Relaxed structures: Sr2TiO4

In Sr2TiO4, a fraction x of the Ti atoms was replaced by Ru. Every composition used one cell of 14 atoms with 2 of these sites, and the atoms and the lattice relaxed.

Sr4TiRuO8 (Cmmm), spin-polarized, relaxed in PBEsol (Quantum ESPRESSO):
{"group": "Cmmm", "cell": {"a": 5.489, "b": 12.464, "c": 5.492}, "sites": [["O", "4i", 0, 0.1606, 0], ["O", "4j", 0, 0.34, 0.5], ["O", "8o", 0.2478, 0.5, 0.2519], ["Ru", "2a", 0, 0, 0], ["Sr", "4i", 0, 0.356, 0], ["Sr", "4j", 0, 0.1446, 0.5], ["Ti", "2c", 0, 0.5, 0.5]]}
